Relaxed structures: La3SbBiAs

Hydrostatic pressure was applied to La3SbBiAs. The atoms and the lattice relaxed at each pressure.

La3SbBiAs (C2/c), relaxed in GAM (VASP):
{"group": "C2/c", "cell": {"a": 8.1, "b": 13.959, "c": 8.015, "beta": 109.2}, "sites": [["As", "4e", 0, 0.4161, 0.25], ["Bi", "4e", 0, 0.0817, 0.25], ["La", "4d", 0.25, 0.25, 0.5], ["La", "8f", 0.2282, 0.4188, 0.0011], ["Sb", "4e", 0, 0.2462, 0.75]]}

La3SbBiAs (C2/c), relaxed in r2SCAN+SOC (our DFT code):
{"group": "C2/c", "cell": {"a": 7.95, "b": 13.719, "c": 7.895, "beta": 109.3}, "sites": [["As", "4e", 0, 0.0844, 0.25], ["Bi", "4e", 0, 0.4178, 0.25], ["La", "4d", 0.25, 0.25, 0.5], ["La", "8f", 0.2315, 0.0805, 0], ["Sb", "4e", 0, 0.2537, 0.75]]}

La3SbBiAs (C2/c), relaxed in HISS+SOC (our DFT code):
{"group": "C2/c", "cell": {"a": 7.927, "b": 13.675, "c": 7.874, "beta": 109.29}, "sites": [["As", "4e", 0, 0.0843, 0.25], ["Bi", "4e", 0, 0.4178, 0.25], ["La", "4d", 0.25, 0.25, 0.5], ["La", "8f", 0.2317, 0.0806, 0.9998], ["Sb", "4e", 0, 0.2536, 0.75]]}

La3SbBiAs (C2/c), relaxed in LDA (CP2K):
{"group": "C2/c", "cell": {"a": 7.792, "b": 13.424, "c": 7.728, "beta": 109.28}, "sites": [["As", "4e", 0, 0.0853, 0.25], ["Bi", "4e", 0, 0.4182, 0.25], ["La", "4d", 0.25, 0.25, 0.5], ["La", "8f", 0.2308, 0.0804, 0.9983], ["Sb", "4e", 0, 0.2548, 0.75]]}

La3SbBiAs (C2/c), at 0.5 GPa, relaxed in r2SCAN (our DFT code):
{"group": "C2/c", "cell": {"a": 7.933, "b": 13.697, "c": 7.882, "beta": 109.3}, "sites": [["As", "4e", 0, 0.0844, 0.25], ["Bi", "4e", 0, 0.4179, 0.25], ["La", "4d", 0.25, 0.25, 0.5], ["La", "8f", 0.2319, 0.0805, 0.9998], ["Sb", "4e", 0, 0.2537, 0.75]]}

La3SbBiAs (C2/c), at 0.5 GPa, relaxed in PBEsol (our DFT code):
{"group": "C2/c", "cell": {"a": 7.818, "b": 13.468, "c": 7.752, "beta": 109.28}, "sites": [["As", "4e", 0, 0.4147, 0.25], ["Bi", "4e", 0, 0.0816, 0.25], ["La", "4d", 0.25, 0.25, 0.5], ["La", "8f", 0.2306, 0.4194, 0.9985], ["Sb", "4e", 0, 0.245, 0.75]]}

La3SbBiAs (C2/c), at 0.5 GPa, relaxed in GAM (VASP):
{"group": "C2/c", "cell": {"a": 8.07, "b": 13.903, "c": 7.984, "beta": 109.21}, "sites": [["As", "4e", 0, 0.4159, 0.25], ["Bi", "4e", 0, 0.0816, 0.25], ["La", "4d", 0.25, 0.25, 0.5], ["La", "8f", 0.2281, 0.4188, 0.0008], ["Sb", "4e", 0, 0.246, 0.75]]}

La3SbBiAs (C2/c), at 0.5 GPa, relaxed in r2SCAN+SOC (our DFT code):
{"group": "C2/c", "cell": {"a": 7.928, "b": 13.678, "c": 7.872, "beta": 109.3}, "sites": [["As", "4e", 0, 0.4155, 0.25], ["Bi", "4e", 0, 0.0821, 0.25], ["La", "4d", 0.25, 0.25, 0.5], ["La", "8f", 0.2314, 0.4195, 0.9998], ["Sb", "4e", 0, 0.2462, 0.75]]}

La3SbBiAs (C2/c), at 0.5 GPa, relaxed in HSE06 (our DFT code):
{"group": "C2/c", "cell": {"a": 7.904, "b": 13.634, "c": 7.851, "beta": 109.28}, "sites": [["As", "4e", 0, 0.4154, 0.25], ["Bi", "4e", 0, 0.082, 0.25], ["La", "4d", 0.25, 0.25, 0.5], ["La", "8f", 0.2318, 0.4194, 0.9993], ["Sb", "4e", 0, 0.246, 0.75]]}

La3SbBiAs (C2/c), at 0.5 GPa, relaxed in HISS+SOC (our DFT code):
{"group": "C2/c", "cell": {"a": 7.906, "b": 13.635, "c": 7.851, "beta": 109.29}, "sites": [["As", "4e", 0, 0.4155, 0.25], ["Bi", "4e", 0, 0.0821, 0.25], ["La", "4d", 0.25, 0.25, 0.5], ["La", "8f", 0.2316, 0.4194, 0.9997], ["Sb", "4e", 0, 0.2462, 0.75]]}

La3SbBiAs (C2/c), at 0.5 GPa, relaxed in LDA (CP2K):
{"group": "C2/c", "cell": {"a": 7.773, "b": 13.386, "c": 7.708, "beta": 109.27}, "sites": [["As", "4e", 0, 0.4146, 0.25], ["Bi", "4e", 0, 0.0817, 0.25], ["La", "4d", 0.25, 0.25, 0.5], ["La", "8f", 0.2308, 0.4196, 0.9982], ["Sb", "4e", 0, 0.2451, 0.75]]}

La3SbBiAs (C2/c), at 1 GPa, relaxed in r2SCAN (our DFT code):
{"group": "C2/c", "cell": {"a": 7.911, "b": 13.659, "c": 7.86, "beta": 109.31}, "sites": [["As", "4e", 0, 0.4155, 0.25], ["Bi", "4e", 0, 0.0821, 0.25], ["La", "4d", 0.25, 0.25, 0.5], ["La", "8f", 0.2318, 0.4195, 0.9996], ["Sb", "4e", 0, 0.2461, 0.75]]}

La3SbBiAs (C2/c), at 1 GPa, relaxed in PBEsol (our DFT code):
{"group": "C2/c", "cell": {"a": 7.798, "b": 13.431, "c": 7.731, "beta": 109.28}, "sites": [["As", "4e", 0, 0.4145, 0.25], ["Bi", "4e", 0, 0.0816, 0.25], ["La", "4d", 0.25, 0.25, 0.5], ["La", "8f", 0.2305, 0.4194, 0.9983], ["Sb", "4e", 0, 0.2449, 0.75]]}

La3SbBiAs (C2/c), at 1 GPa, relaxed in GAM (VASP):
{"group": "C2/c", "cell": {"a": 8.042, "b": 13.851, "c": 7.955, "beta": 109.21}, "sites": [["As", "4e", 0, 0.0843, 0.25], ["Bi", "4e", 0, 0.4185, 0.25], ["La", "4d", 0.25, 0.25, 0.5], ["La", "8f", 0.228, 0.0812, 0.0005], ["Sb", "4e", 0, 0.2543, 0.75]]}

La3SbBiAs (C2/c), at 1 GPa, relaxed in r2SCAN+SOC (our DFT code):
{"group": "C2/c", "cell": {"a": 7.907, "b": 13.639, "c": 7.85, "beta": 109.3}, "sites": [["As", "4e", 0, 0.4153, 0.25], ["Bi", "4e", 0, 0.0821, 0.25], ["La", "4d", 0.25, 0.25, 0.5], ["La", "8f", 0.2314, 0.4195, 0.9996], ["Sb", "4e", 0, 0.246, 0.75]]}

La3SbBiAs (C2/c), at 1 GPa, relaxed in HSE06 (our DFT code):
{"group": "C2/c", "cell": {"a": 7.883, "b": 13.595, "c": 7.83, "beta": 109.28}, "sites": [["As", "4e", 0, 0.4153, 0.25], ["Bi", "4e", 0, 0.082, 0.25], ["La", "4d", 0.25, 0.25, 0.5], ["La", "8f", 0.2318, 0.4194, 0.9991], ["Sb", "4e", 0, 0.2459, 0.75]]}

La3SbBiAs (C2/c), at 1 GPa, relaxed in HISS+SOC (our DFT code):
{"group": "C2/c", "cell": {"a": 7.885, "b": 13.604, "c": 7.83, "beta": 109.31}, "sites": [["As", "4e", 0, 0.4154, 0.25], ["Bi", "4e", 0, 0.0821, 0.25], ["La", "4d", 0.25, 0.25, 0.5], ["La", "8f", 0.2316, 0.4194, 0.9995], ["Sb", "4e", 0, 0.2461, 0.75]]}

La3SbBiAs (C2/c), at 1 GPa, relaxed in LDA (CP2K):
{"group": "C2/c", "cell": {"a": 7.754, "b": 13.352, "c": 7.689, "beta": 109.27}, "sites": [["As", "4e", 0, 0.4145, 0.25], ["Bi", "4e", 0, 0.0817, 0.25], ["La", "4d", 0.25, 0.25, 0.5], ["La", "8f", 0.2307, 0.4196, 0.998], ["Sb", "4e", 0, 0.245, 0.75]]}

La3SbBiAs (C2/c), at 1.5 GPa, relaxed in r2SCAN (our DFT code):
{"group": "C2/c", "cell": {"a": 7.89, "b": 13.621, "c": 7.839, "beta": 109.32}, "sites": [["As", "4e", 0, 0.4153, 0.25], ["Bi", "4e", 0, 0.082, 0.25], ["La", "4d", 0.25, 0.25, 0.5], ["La", "8f", 0.2318, 0.4195, 0.9995], ["Sb", "4e", 0, 0.246, 0.75]]}

La3SbBiAs (C2/c), at 1.5 GPa, relaxed in PBEsol (our DFT code):
{"group": "C2/c", "cell": {"a": 7.779, "b": 13.395, "c": 7.711, "beta": 109.28}, "sites": [["As", "4e", 0, 0.4144, 0.25], ["Bi", "4e", 0, 0.0815, 0.25], ["La", "4d", 0.25, 0.25, 0.5], ["La", "8f", 0.2304, 0.4194, 0.9981], ["Sb", "4e", 0, 0.2447, 0.75]]}

La3SbBiAs (C2/c), at 1.5 GPa, relaxed in GAM (VASP):
{"group": "C2/c", "cell": {"a": 8.015, "b": 13.8, "c": 7.927, "beta": 109.21}, "sites": [["As", "4e", 0, 0.0845, 0.25], ["Bi", "4e", 0, 0.4186, 0.25], ["La", "4d", 0.25, 0.25, 0.5], ["La", "8f", 0.2279, 0.0812, 0.0002], ["Sb", "4e", 0, 0.2545, 0.75]]}

La3SbBiAs (C2/c), at 1.5 GPa, relaxed in r2SCAN+SOC (our DFT code):
{"group": "C2/c", "cell": {"a": 7.886, "b": 13.601, "c": 7.829, "beta": 109.3}, "sites": [["As", "4e", 0, 0.4152, 0.25], ["Bi", "4e", 0, 0.082, 0.25], ["La", "4d", 0.25, 0.25, 0.5], ["La", "8f", 0.2313, 0.4195, 0.9995], ["Sb", "4e", 0, 0.2459, 0.75]]}

La3SbBiAs (C2/c), at 1.5 GPa, relaxed in HSE06 (our DFT code):
{"group": "C2/c", "cell": {"a": 7.861, "b": 13.564, "c": 7.809, "beta": 109.31}, "sites": [["As", "4e", 0, 0.4152, 0.25], ["Bi", "4e", 0, 0.0819, 0.25], ["La", "4d", 0.25, 0.25, 0.5], ["La", "8f", 0.2317, 0.4195, 0.999], ["Sb", "4e", 0, 0.2458, 0.75]]}

La3SbBiAs (C2/c), at 1.5 GPa, relaxed in HISS+SOC (our DFT code):
{"group": "C2/c", "cell": {"a": 7.865, "b": 13.568, "c": 7.809, "beta": 109.31}, "sites": [["As", "4e", 0, 0.0847, 0.25], ["Bi", "4e", 0, 0.418, 0.25], ["La", "4d", 0.25, 0.25, 0.5], ["La", "8f", 0.2315, 0.0806, 0.9994], ["Sb", "4e", 0, 0.254, 0.75]]}

La3SbBiAs (C2/c), at 1.5 GPa, relaxed in LDA (CP2K):
{"group": "C2/c", "cell": {"a": 7.736, "b": 13.318, "c": 7.671, "beta": 109.27}, "sites": [["As", "4e", 0, 0.4143, 0.25], ["Bi", "4e", 0, 0.0816, 0.25], ["La", "4d", 0.25, 0.25, 0.5], ["La", "8f", 0.2307, 0.4196, 0.9979], ["Sb", "4e", 0, 0.2449, 0.75]]}

La3SbBiAs (C2/c), at 2 GPa, relaxed in r2SCAN (our DFT code):
{"group": "C2/c", "cell": {"a": 7.87, "b": 13.585, "c": 7.819, "beta": 109.32}, "sites": [["As", "4e", 0, 0.4152, 0.25], ["Bi", "4e", 0, 0.082, 0.25], ["La", "4d", 0.25, 0.25, 0.5], ["La", "8f", 0.2317, 0.4195, 0.9993], ["Sb", "4e", 0, 0.2458, 0.75]]}

La3SbBiAs (C2/c), at 2 GPa, relaxed in PBEsol (our DFT code):
{"group": "C2/c", "cell": {"a": 7.76, "b": 13.359, "c": 7.692, "beta": 109.27}, "sites": [["As", "4e", 0, 0.4143, 0.25], ["Bi", "4e", 0, 0.0814, 0.25], ["La", "4d", 0.25, 0.25, 0.5], ["La", "8f", 0.2303, 0.4194, 0.998], ["Sb", "4e", 0, 0.2446, 0.75]]}

La3SbBiAs (C2/c), at 2 GPa, relaxed in GAM (VASP):
{"group": "C2/c", "cell": {"a": 7.99, "b": 13.751, "c": 7.9, "beta": 109.22}, "sites": [["As", "4e", 0, 0.4153, 0.25], ["Bi", "4e", 0, 0.0813, 0.25], ["La", "4d", 0.25, 0.25, 0.5], ["La", "8f", 0.2279, 0.4188, 0.9999], ["Sb", "4e", 0, 0.2452, 0.75]]}

La3SbBiAs (C2/c), at 2 GPa, relaxed in r2SCAN+SOC (our DFT code):
{"group": "C2/c", "cell": {"a": 7.866, "b": 13.565, "c": 7.809, "beta": 109.3}, "sites": [["As", "4e", 0, 0.4151, 0.25], ["Bi", "4e", 0, 0.082, 0.25], ["La", "4d", 0.25, 0.25, 0.5], ["La", "8f", 0.2313, 0.4195, 0.9993], ["Sb", "4e", 0, 0.2458, 0.75]]}

La3SbBiAs (C2/c), at 2 GPa, relaxed in HSE06 (our DFT code):
{"group": "C2/c", "cell": {"a": 7.841, "b": 13.528, "c": 7.789, "beta": 109.31}, "sites": [["As", "4e", 0, 0.4151, 0.25], ["Bi", "4e", 0, 0.0819, 0.25], ["La", "4d", 0.25, 0.25, 0.5], ["La", "8f", 0.2317, 0.4195, 0.9989], ["Sb", "4e", 0, 0.2457, 0.75]]}

La3SbBiAs (C2/c), at 2 GPa, relaxed in HISS+SOC (our DFT code):
{"group": "C2/c", "cell": {"a": 7.846, "b": 13.532, "c": 7.79, "beta": 109.31}, "sites": [["As", "4e", 0, 0.4152, 0.25], ["Bi", "4e", 0, 0.082, 0.25], ["La", "4d", 0.25, 0.25, 0.5], ["La", "8f", 0.2314, 0.4194, 0.9992], ["Sb", "4e", 0, 0.2459, 0.75]]}

La3SbBiAs (C2/c), at 2 GPa, relaxed in LDA (CP2K):
{"group": "C2/c", "cell": {"a": 7.719, "b": 13.286, "c": 7.653, "beta": 109.27}, "sites": [["As", "4e", 0, 0.4142, 0.25], ["Bi", "4e", 0, 0.0816, 0.25], ["La", "4d", 0.25, 0.25, 0.5], ["La", "8f", 0.2306, 0.4196, 0.9978], ["Sb", "4e", 0, 0.2447, 0.75]]}
